Crystal record: Li2SnS2Se (Cmc21)

This crystal was derived from Cu2SnS2Se (Cmc21) by replacing Cu by Li.

We optimised the atoms and lattice with plane-wave PBEsol in GPAW, keeping the symmetry. We then ran the hybrid HSE06 (VASP) on the result. For comparison we relaxed it with the machine-learned potential PET-OMAD-S+D3(BJ).

Computing times, on virtual CPUs of a shared Intel Xeon server
Method | k-points | One run
PBEsol (GPAW) | 4×4×4 | 2.1 min on 2 CPUs
r2SCAN (VASP) | 4×4×4 | not given
HSE06 (VASP) | 3×3×3 | not given
PET-OMAD-S+D3(BJ) | n/a | under 1 s on 1 CPU
One run is the wall time to compute the 12-atom cell from scratch, at fixed geometry with those k-points, plus any analysis of its bands, orbitals and charges, which differs between methods. Semilocal runs correct the energies, forces and stresses of HSE06 (VASP) for a coarse k-mesh, and a single run's time leaves them out.

The formation energy's elemental references include the S8 molecule. The HSE06 k-mesh is coarse, which can put its gap about 0.1 eV off.

The crystal is orthorhombic (Cmc21). Its primitive cell in POSCAR format:
Li2SnS2Se
1.0
6.0735 -3.4877 0
6.0735 3.4877 0
0 0 6.5619
S Li Se Sn
4 4 2 2
Direct
0.9925 0.3387 0.3636
0.0075 0.6613 0.8636
0.6613 0.0075 0.3636
0.3387 0.9925 0.8636
0.0295 0.3286 0.997
0.9705 0.6714 0.497
0.6714 0.9705 0.997
0.3286 0.0295 0.497
0.6771 0.3229 0.8652
0.3229 0.6771 0.3652
0.6808 0.3192 0.4675
0.3192 0.6808 0.9675

Property | Method and value
Band gap (eV) | PBEsol gives 2.04, HSE06 gives 3.17
Formation energy (eV/atom) | PBEsol gives −0.879, PET-OMAD-S+D3(BJ) gives −0.939
Volume per atom (Å³) | PBEsol gives 23.17, PET-OMAD-S+D3(BJ) gives 21.71
Bulk modulus (GPa) | PBEsol gives 31, PET-OMAD-S+D3(BJ) gives 35
Harmonic-mean electron mass (m_e) | PBEsol gives 0.402, HSE06 gives 0.466
Harmonic-mean hole mass (m_e) | PBEsol gives 0.64, HSE06 gives 0.73

In PBEsol the gap is direct; the valence edge is mainly S p.

At 0 K, PBEsol finds no imaginary vibration at the zone centre.